Computed properties of Ru3Zn (P-6m2)

This crystal was derived from Co3Zn (P-6m2) by replacing Co by Ru.

Structure relaxed by r2SCAN in our DFT code. Relaxed separately: the hybrid HSE12 (our DFT code), PBEsol (our DFT code) and the machine-learned potential MACE-MPA-0.

Computing times, on virtual CPUs of a shared Intel Xeon server
Method | k-points | One run
r2SCAN (our DFT code) | 18×18×5 | 2.3 min on 1 CPU
PBEsol (our DFT code) | 18×18×5 | 2.1 min on 1 CPU
MVS (VASP) | 18×18×5 | not given
r2SCAN+rVV10 (our DFT code) | 18×18×5 | 3.6 min on 1 CPU
HSE12 (our DFT code) | 15×15×4 | 2.3 min on 6 CPUs
RPA@PBEsol (VASP) | n/a | not given
MACE-MPA-0 | n/a | under 1 s on 1 CPU
One run is the wall time to compute the 4-atom cell from scratch, at fixed geometry with those k-points, plus any analysis of its bands, orbitals and charges, which differs between methods. The RPA's time for a cell covers about twenty starts of its program, on the primitive cell and several k-meshes, which count as one run.

The Fermi velocity is from interpolated bands, which at times puts it 10 to 20% too low. HSE12 tends to make a metal's bands too wide and its moments too large, so a GGA is often nearer to measurement. HSE12 is a refit of the screened hybrid HSE06, with more exact exchange. The density of states is a broadened average over interpolated bands, and can be 20% or more from the value at the Fermi level itself.

The crystal is hexagonal (P-6m2). Its primitive cell in fractional coordinates:
a, b, c = 2.711, 2.711, 8.534 Å; α, β, γ = 90°, 90°, 120°
Ru 0 0 0
Ru 0.3333 0.6667 0.2426
Ru 0.3333 0.6667 0.7574
Zn 0 0 0.5

Property | r2SCAN | HSE12 | PBEsol | MACE-MPA-0
Formation energy (eV/atom) | −0.023 | n/a | −0.012 | 0.018
Volume per atom (Å³) | 13.58 | 13.34 | 13.40 | 13.90
Bulk modulus (GPa) | n/a | n/a | 263 | 248
Density of states at E_F (states/eV per atom) | 0.56 | 0.37 | 0.58 | n/a
Shear modulus (GPa) | n/a | n/a | 146 | 123
Debye temperature from elasticity (K) | n/a | n/a | 499 | 461
Highest phonon at Γ (cm⁻¹) | 279 | n/a | n/a | 196
Mean Fermi velocity (10⁵ m/s) | 5.2 | 7.6 | 5.1 | n/a

It has no band gap in r2SCAN, and the states at the Fermi level are mainly Ru d. It has none in HSE12 either.

At 0 K, r2SCAN finds no imaginary vibration at the zone centre. The RPA's numerical error is about 5 meV per atom in a crystal with a clear gap and 15 in one without (40 in a magnetic metal), or at times three times that, so it doesn't resolve smaller differences. In RPA@PBEsol (VASP), at the r2SCAN geometry and so with some strain energy, this crystal's formation energy from the elements is −0.017 eV/atom.